Relaxed structures: HfZrTiSe6

In HfZrTiSe6, every Hf atom was replaced by Mo, Sn, W or Pt. Each began in the structure of HfZrTiSe6, and the atoms and the lattice relaxed within its symmetry.

HfZrTiSe6 (Cm), relaxed in r2SCAN+rVV10 (VASP):
{"group": "Cm", "cell": {"a": 19.234, "b": 3.704, "c": 6.153, "beta": 90.06}, "sites": [["Hf", "2a", 0.0018, 0, 0.0005], ["Se", "2a", 0.0592, 0.5, 0.7491], ["Se", "2a", 0.1149, 0, 0.2448], ["Se", "2a", 0.2174, 0, 0.7538], ["Se", "2a", 0.2729, 0.5, 0.2538], ["Se", "2a", 0.39, 0.5, 0.7427], ["Se", "2a", 0.4459, 0, 0.2558], ["Ti", "2a", 0.1663, 0.5, 0.0001], ["Zr", "2a", 0.3315, 0, 0.9994]]}

MoZrTiSe6 (Cm), unstable to distortion according to a learned potential, relaxed in rev-vdW-DF2 (VASP):
{"group": "Cm", "cell": {"a": 18.274, "b": 3.507, "c": 6.117, "beta": 90.09}, "sites": [["Mo", "2a", 0.0032, 0, 0.9995], ["Se", "2a", 0.0549, 0.5, 0.2668], ["Se", "2a", 0.1109, 0, 0.7355], ["Se", "2a", 0.2167, 0, 0.2556], ["Se", "2a", 0.2728, 0.5, 0.7335], ["Se", "2a", 0.3944, 0.5, 0.2773], ["Se", "2a", 0.4505, 0, 0.731], ["Ti", "2a", 0.1599, 0.5, 0.0009], ["Zr", "2a", 0.3367, 0, 0.9998]]}

SnZrTiSe6 (Cm), relaxed in r2SCAN+rVV10 (VASP):
{"group": "Cm", "cell": {"a": 19.576, "b": 3.731, "c": 6.179, "beta": 90.8}, "sites": [["Se", "2a", 0.0631, 0.5, 0.2403], ["Se", "2a", 0.116, 0, 0.7467], ["Se", "2a", 0.2142, 0, 0.2395], ["Se", "2a", 0.2762, 0.5, 0.7527], ["Se", "2a", 0.3884, 0.5, 0.2698], ["Se", "2a", 0.4412, 0, 0.7514], ["Sn", "2a", 0.0015, 0, 0.9986], ["Ti", "2a", 0.1702, 0.5, 0.9766], ["Zr", "2a", 0.3292, 0, 0.0244]]}

SnZrTiSe6 (Cm), relaxed in rev-vdW-DF2 (VASP):
{"group": "Cm", "cell": {"a": 19.651, "b": 3.727, "c": 6.044, "beta": 90.69}, "sites": [["Se", "2a", 0.0651, 0.5, 0.2498], ["Se", "2a", 0.1173, 0, 0.7415], ["Se", "2a", 0.2145, 0, 0.2487], ["Se", "2a", 0.2759, 0.5, 0.7418], ["Se", "2a", 0.3865, 0.5, 0.2765], ["Se", "2a", 0.4397, 0, 0.7423], ["Sn", "2a", 0.0012, 0, 0.0002], ["Ti", "2a", 0.1714, 0.5, 0.9787], ["Zr", "2a", 0.3285, 0, 0.0207]]}

WZrTiSe6 (Cm), unstable to distortion according to a learned potential, relaxed in rev-vdW-DF2 (VASP):
{"group": "Cm", "cell": {"a": 18.294, "b": 3.512, "c": 6.147, "beta": 90.02}, "sites": [["Se", "2a", 0.0549, 0.5, 0.2653], ["Se", "2a", 0.1108, 0, 0.7376], ["Se", "2a", 0.2167, 0, 0.2557], ["Se", "2a", 0.2728, 0.5, 0.7336], ["Se", "2a", 0.3947, 0.5, 0.2736], ["Se", "2a", 0.4505, 0, 0.734], ["Ti", "2a", 0.1606, 0.5, 0.0011], ["W", "2a", 0.0035, 0, 0.9995], ["Zr", "2a", 0.3354, 0, 0.9996]]}

PtZrTiSe6 (Cm), relaxed in rev-vdW-DF2 (VASP):
{"group": "Cm", "cell": {"a": 18.283, "b": 3.686, "c": 6.097, "beta": 90.83}, "sites": [["Pt", "2a", 0.4912, 0.5, 0.994], ["Se", "2a", 0.0514, 0.5, 0.2155], ["Se", "2a", 0.1065, 0, 0.7641], ["Se", "2a", 0.2161, 0, 0.2586], ["Se", "2a", 0.2766, 0.5, 0.7396], ["Se", "2a", 0.3899, 0.5, 0.2905], ["Se", "2a", 0.4489, 0, 0.7285], ["Ti", "2a", 0.1748, 0.5, 0.9988], ["Zr", "2a", 0.3447, 0, 0.0104]]}

PtZrTiSe6 (Cm), held on the lattice of HfZrTiSe6, relaxed in r2SCAN+rVV10 (VASP):
{"group": "Cm", "cell": {"a": 19.232, "b": 3.704, "c": 6.152, "beta": 90.06}, "sites": [["Pt", "2a", 0.4958, 0.5, 0.0055], ["Se", "2a", 0.0513, 0.5, 0.7899], ["Se", "2a", 0.1065, 0, 0.2262], ["Se", "2a", 0.2164, 0, 0.7517], ["Se", "2a", 0.2751, 0.5, 0.2488], ["Se", "2a", 0.3919, 0.5, 0.7306], ["Se", "2a", 0.45, 0, 0.2536], ["Ti", "2a", 0.1719, 0.5, 0.9998], ["Zr", "2a", 0.3412, 0, 0.9938]]}

PtZrTiSe6 (Cm), held on the lattice of HfZrTiSe6, relaxed in rev-vdW-DF2 (VASP):
{"group": "Cm", "cell": {"a": 19.116, "b": 3.68, "c": 6.085, "beta": 90.08}, "sites": [["Pt", "2a", 0.4933, 0.5, 0.006], ["Se", "2a", 0.0514, 0.5, 0.7871], ["Se", "2a", 0.1064, 0, 0.2287], ["Se", "2a", 0.2166, 0, 0.7437], ["Se", "2a", 0.2756, 0.5, 0.256], ["Se", "2a", 0.3901, 0.5, 0.719], ["Se", "2a", 0.4492, 0, 0.2664], ["Ti", "2a", 0.1741, 0.5, 0.9988], ["Zr", "2a", 0.3433, 0, 0.9942]]}
